Relaxed structures: W2TiSiC4

Biaxial strain was applied to W2TiSiC4 in the (0001) plane. Positive strain is tensile. Indices refer to the conventional cell of the ordered crystal (P3m1). The atoms and the rest of the lattice relaxed, so that the only stress is the imposed one.

W2TiSiC4 (P3m1), relaxed in BEEF-vdW (VASP):
{"group": "P3m1", "cell": {"a": 3.209, "c": 11.122}, "sites": [["C", "1a", 0, 0, 0.0089], ["C", "1a", 0, 0, 0.4879], ["C", "1b", "1/3", "2/3", 0.2666], ["C", "1c", "2/3", "1/3", 0.747], ["Si", "1b", "1/3", "2/3", 0.4457], ["Ti", "1a", 0, 0, 0.6831], ["W", "1a", 0, 0, 0.1873], ["W", "1c", "2/3", "1/3", 0.9254]]}

W2TiSiC4 (P3m1), relaxed in HISS (our DFT code):
{"group": "P3m1", "cell": {"a": 3.18, "c": 10.938}, "sites": [["C", "1a", 0, 0, 0.0088], ["C", "1a", 0, 0, 0.4876], ["C", "1b", "1/3", "2/3", 0.264], ["C", "1c", "2/3", "1/3", 0.7472], ["Si", "1b", "1/3", "2/3", 0.446], ["Ti", "1a", 0, 0, 0.685], ["W", "1a", 0, 0, 0.1869], ["W", "1c", "2/3", "1/3", 0.9265]]}

W2TiSiC4 (P3m1), -1% biaxial strain in the (0001) plane, relaxed in r2SCAN (our DFT code):
{"group": "P3m1", "cell": {"a": 3.171, "c": 11.113}, "sites": [["C", "1a", 0, 0, 0.0092], ["C", "1a", 0, 0, 0.4879], ["C", "1b", "1/3", "2/3", 0.2666], ["C", "1c", "2/3", "1/3", 0.7481], ["Si", "1b", "1/3", "2/3", 0.4452], ["Ti", "1a", 0, 0, 0.6824], ["W", "1a", 0, 0, 0.187], ["W", "1c", "2/3", "1/3", 0.9257]]}

W2TiSiC4 (P3m1), -1% biaxial strain in the (0001) plane, relaxed in PBEsol (our DFT code):
{"group": "P3m1", "cell": {"a": 3.152, "c": 11.103}, "sites": [["C", "1a", 0, 0, 0.0091], ["C", "1a", 0, 0, 0.4888], ["C", "1b", "1/3", "2/3", 0.2676], ["C", "1c", "2/3", "1/3", 0.7472], ["Si", "1b", "1/3", "2/3", 0.4463], ["Ti", "1a", 0, 0, 0.6818], ["W", "1a", 0, 0, 0.1868], ["W", "1c", "2/3", "1/3", 0.9244]]}

W2TiSiC4 (P3m1), -1% biaxial strain in the (0001) plane, relaxed in BEEF-vdW (VASP):
{"group": "P3m1", "cell": {"a": 3.177, "c": 11.223}, "sites": [["C", "1a", 0, 0, 0.0096], ["C", "1a", 0, 0, 0.4882], ["C", "1b", "1/3", "2/3", 0.2682], ["C", "1c", "2/3", "1/3", 0.7476], ["Si", "1b", "1/3", "2/3", 0.4456], ["Ti", "1a", 0, 0, 0.6814], ["W", "1a", 0, 0, 0.1869], ["W", "1c", "2/3", "1/3", 0.9245]]}

W2TiSiC4 (P3m1), -1% biaxial strain in the (0001) plane, relaxed in HSE06 (our DFT code):
{"group": "P3m1", "cell": {"a": 3.16, "c": 11.075}, "sites": [["C", "1a", 0, 0, 0.0093], ["C", "1a", 0, 0, 0.488], ["C", "1b", "1/3", "2/3", 0.2656], ["C", "1c", "2/3", "1/3", 0.7475], ["Si", "1b", "1/3", "2/3", 0.4463], ["Ti", "1a", 0, 0, 0.6832], ["W", "1a", 0, 0, 0.1866], ["W", "1c", "2/3", "1/3", 0.9255]]}

W2TiSiC4 (P3m1), -1% biaxial strain in the (0001) plane, relaxed in HISS (our DFT code):
{"group": "P3m1", "cell": {"a": 3.15, "c": 11.03}, "sites": [["C", "1a", 0, 0, 0.0092], ["C", "1a", 0, 0, 0.4879], ["C", "1b", "1/3", "2/3", 0.2653], ["C", "1c", "2/3", "1/3", 0.7478], ["Si", "1b", "1/3", "2/3", 0.4461], ["Ti", "1a", 0, 0, 0.6835], ["W", "1a", 0, 0, 0.1864], ["W", "1c", "2/3", "1/3", 0.9258]]}

W2TiSiC4 (P3m1), +1% biaxial strain in the (0001) plane, relaxed in r2SCAN (our DFT code):
{"group": "P3m1", "cell": {"a": 3.235, "c": 10.911}, "sites": [["C", "1a", 0, 0, 0.0078], ["C", "1a", 0, 0, 0.4873], ["C", "1b", "1/3", "2/3", 0.2636], ["C", "1c", "2/3", "1/3", 0.7469], ["Si", "1b", "1/3", "2/3", 0.4453], ["Ti", "1a", 0, 0, 0.6856], ["W", "1a", 0, 0, 0.188], ["W", "1c", "2/3", "1/3", 0.9274]]}

W2TiSiC4 (P3m1), +1% biaxial strain in the (0001) plane, relaxed in PBEsol (our DFT code):
{"group": "P3m1", "cell": {"a": 3.216, "c": 10.888}, "sites": [["C", "1a", 0, 0, 0.0077], ["C", "1a", 0, 0, 0.4879], ["C", "1b", "1/3", "2/3", 0.2644], ["C", "1c", "2/3", "1/3", 0.7457], ["Si", "1b", "1/3", "2/3", 0.4469], ["Ti", "1a", 0, 0, 0.6853], ["W", "1a", 0, 0, 0.188], ["W", "1c", "2/3", "1/3", 0.9262]]}

W2TiSiC4 (P3m1), +1% biaxial strain in the (0001) plane, relaxed in BEEF-vdW (VASP):
{"group": "P3m1", "cell": {"a": 3.241, "c": 11.019}, "sites": [["C", "1a", 0, 0, 0.0082], ["C", "1a", 0, 0, 0.4876], ["C", "1b", "1/3", "2/3", 0.2651], ["C", "1c", "2/3", "1/3", 0.7464], ["Si", "1b", "1/3", "2/3", 0.4458], ["Ti", "1a", 0, 0, 0.6848], ["W", "1a", 0, 0, 0.1878], ["W", "1c", "2/3", "1/3", 0.9262]]}

W2TiSiC4 (P3m1), +1% biaxial strain in the (0001) plane, relaxed in HSE06 (our DFT code):
{"group": "P3m1", "cell": {"a": 3.223, "c": 10.876}, "sites": [["C", "1a", 0, 0, 0.0082], ["C", "1a", 0, 0, 0.4875], ["C", "1b", "1/3", "2/3", 0.263], ["C", "1c", "2/3", "1/3", 0.7462], ["Si", "1b", "1/3", "2/3", 0.4462], ["Ti", "1a", 0, 0, 0.6863], ["W", "1a", 0, 0, 0.1877], ["W", "1c", "2/3", "1/3", 0.927]]}

W2TiSiC4 (P3m1), +1% biaxial strain in the (0001) plane, relaxed in HISS (our DFT code):
{"group": "P3m1", "cell": {"a": 3.213, "c": 10.837}, "sites": [["C", "1a", 0, 0, 0.0081], ["C", "1a", 0, 0, 0.4875], ["C", "1b", "1/3", "2/3", 0.2628], ["C", "1c", "2/3", "1/3", 0.7465], ["Si", "1b", "1/3", "2/3", 0.4459], ["Ti", "1a", 0, 0, 0.6864], ["W", "1a", 0, 0, 0.1874], ["W", "1c", "2/3", "1/3", 0.9273]]}

W2TiSiC4 (P3m1), +2% biaxial strain in the (0001) plane, relaxed in r2SCAN (our DFT code):
{"group": "P3m1", "cell": {"a": 3.267, "c": 10.808}, "sites": [["C", "1a", 0, 0, 0.0071], ["C", "1a", 0, 0, 0.487], ["C", "1b", "1/3", "2/3", 0.2622], ["C", "1c", "2/3", "1/3", 0.7464], ["Si", "1b", "1/3", "2/3", 0.4452], ["Ti", "1a", 0, 0, 0.6872], ["W", "1a", 0, 0, 0.1887], ["W", "1c", "2/3", "1/3", 0.9284]]}

W2TiSiC4 (P3m1), +2% biaxial strain in the (0001) plane, relaxed in PBEsol (our DFT code):
{"group": "P3m1", "cell": {"a": 3.248, "c": 10.778}, "sites": [["C", "1a", 0, 0, 0.0069], ["C", "1a", 0, 0, 0.4875], ["C", "1b", "1/3", "2/3", 0.2628], ["C", "1c", "2/3", "1/3", 0.745], ["Si", "1b", "1/3", "2/3", 0.4469], ["Ti", "1a", 0, 0, 0.687], ["W", "1a", 0, 0, 0.1887], ["W", "1c", "2/3", "1/3", 0.9271]]}

W2TiSiC4 (P3m1), +2% biaxial strain in the (0001) plane, relaxed in BEEF-vdW (VASP):
{"group": "P3m1", "cell": {"a": 3.273, "c": 10.914}, "sites": [["C", "1a", 0, 0, 0.0074], ["C", "1a", 0, 0, 0.4874], ["C", "1b", "1/3", "2/3", 0.2636], ["C", "1c", "2/3", "1/3", 0.7458], ["Si", "1b", "1/3", "2/3", 0.4457], ["Ti", "1a", 0, 0, 0.6866], ["W", "1a", 0, 0, 0.1884], ["W", "1c", "2/3", "1/3", 0.9272]]}

W2TiSiC4 (P3m1), +2% biaxial strain in the (0001) plane, relaxed in HSE06 (our DFT code):
{"group": "P3m1", "cell": {"a": 3.255, "c": 10.775}, "sites": [["C", "1a", 0, 0, 0.0075], ["C", "1a", 0, 0, 0.4874], ["C", "1b", "1/3", "2/3", 0.2617], ["C", "1c", "2/3", "1/3", 0.7454], ["Si", "1b", "1/3", "2/3", 0.4461], ["Ti", "1a", 0, 0, 0.6878], ["W", "1a", 0, 0, 0.1883], ["W", "1c", "2/3", "1/3", 0.9278]]}

W2TiSiC4 (P3m1), +2% biaxial strain in the (0001) plane, relaxed in HISS (our DFT code):
{"group": "P3m1", "cell": {"a": 3.245, "c": 10.74}, "sites": [["C", "1a", 0, 0, 0.0074], ["C", "1a", 0, 0, 0.4874], ["C", "1b", "1/3", "2/3", 0.2616], ["C", "1c", "2/3", "1/3", 0.7458], ["Si", "1b", "1/3", "2/3", 0.4458], ["Ti", "1a", 0, 0, 0.6879], ["W", "1a", 0, 0, 0.188], ["W", "1c", "2/3", "1/3", 0.9281]]}

W2TiSiC4 (P3m1), +2% biaxial strain in the (0001) plane, other dimensions held, relaxed in r2SCAN (our DFT code):
{"group": "P3m1", "cell": {"a": 3.267, "c": 11.012}, "sites": [["C", "1a", 0, 0, 0.0075], ["C", "1a", 0, 0, 0.4874], ["C", "1b", "1/3", "2/3", 0.2617], ["C", "1c", "2/3", "1/3", 0.7484], ["Si", "1b", "1/3", "2/3", 0.4444], ["Ti", "1a", 0, 0, 0.687], ["W", "1a", 0, 0, 0.1872], ["W", "1c", "2/3", "1/3", 0.9282]]}

W2TiSiC4 (P3m1), +2% biaxial strain in the (0001) plane, other dimensions held, relaxed in PBEsol (our DFT code):
{"group": "P3m1", "cell": {"a": 3.248, "c": 10.996}, "sites": [["C", "1a", 0, 0, 0.0073], ["C", "1a", 0, 0, 0.4881], ["C", "1b", "1/3", "2/3", 0.2623], ["C", "1c", "2/3", "1/3", 0.7473], ["Si", "1b", "1/3", "2/3", 0.446], ["Ti", "1a", 0, 0, 0.6867], ["W", "1a", 0, 0, 0.1871], ["W", "1c", "2/3", "1/3", 0.927]]}

W2TiSiC4 (P3m1), +2% biaxial strain in the (0001) plane, other dimensions held, relaxed in BEEF-vdW (VASP):
{"group": "P3m1", "cell": {"a": 3.273, "c": 11.122}, "sites": [["C", "1a", 0, 0, 0.0079], ["C", "1a", 0, 0, 0.4878], ["C", "1b", "1/3", "2/3", 0.2631], ["C", "1c", "2/3", "1/3", 0.7479], ["Si", "1b", "1/3", "2/3", 0.4449], ["Ti", "1a", 0, 0, 0.6863], ["W", "1a", 0, 0, 0.187], ["W", "1c", "2/3", "1/3", 0.927]]}

W2TiSiC4 (P3m1), +2% biaxial strain in the (0001) plane, other dimensions held, relaxed in HSE06 (our DFT code):
{"group": "P3m1", "cell": {"a": 3.255, "c": 10.976}, "sites": [["C", "1a", 0, 0, 0.0079], ["C", "1a", 0, 0, 0.4876], ["C", "1b", "1/3", "2/3", 0.2611], ["C", "1c", "2/3", "1/3", 0.7476], ["Si", "1b", "1/3", "2/3", 0.4455], ["Ti", "1a", 0, 0, 0.6877], ["W", "1a", 0, 0, 0.1868], ["W", "1c", "2/3", "1/3", 0.9277]]}

W2TiSiC4 (P3m1), +2% biaxial strain in the (0001) plane, other dimensions held, relaxed in HISS (our DFT code):
{"group": "P3m1", "cell": {"a": 3.245, "c": 10.933}, "sites": [["C", "1a", 0, 0, 0.0078], ["C", "1a", 0, 0, 0.4876], ["C", "1b", "1/3", "2/3", 0.261], ["C", "1c", "2/3", "1/3", 0.7479], ["Si", "1b", "1/3", "2/3", 0.4452], ["Ti", "1a", 0, 0, 0.6878], ["W", "1a", 0, 0, 0.1866], ["W", "1c", "2/3", "1/3", 0.928]]}
